Relaxed structures: Mo4S5SeTe2

In Mo4S5SeTe2, every Mo atom was replaced by Hf or Re. Each began in the structure of Mo4S5SeTe2, and the atoms and the lattice relaxed within its symmetry.

Hf4S5SeTe2 (P3m1), held on the lattice of Mo4S5SeTe2, relaxed in rev-vdW-DF2 (VASP):
{"group": "P3m1", "cell": {"a": 3.273, "c": 25.666}, "sites": [["Hf", "1a", 0, 0, 0.1239], ["Hf", "1a", 0, 0, 0.616], ["Hf", "1b", "1/3", "2/3", 0.3528], ["Hf", "1b", "1/3", "2/3", 0.8929], ["S", "1a", 0, 0, 0.2919], ["S", "1a", 0, 0, 0.9544], ["S", "1b", "1/3", "2/3", 0.0608], ["S", "1b", "1/3", "2/3", 0.1874], ["S", "1b", "1/3", "2/3", 0.5542], ["Se", "1a", 0, 0, 0.8208], ["Te", "1a", 0, 0, 0.4408], ["Te", "1b", "1/3", "2/3", 0.7041]]}
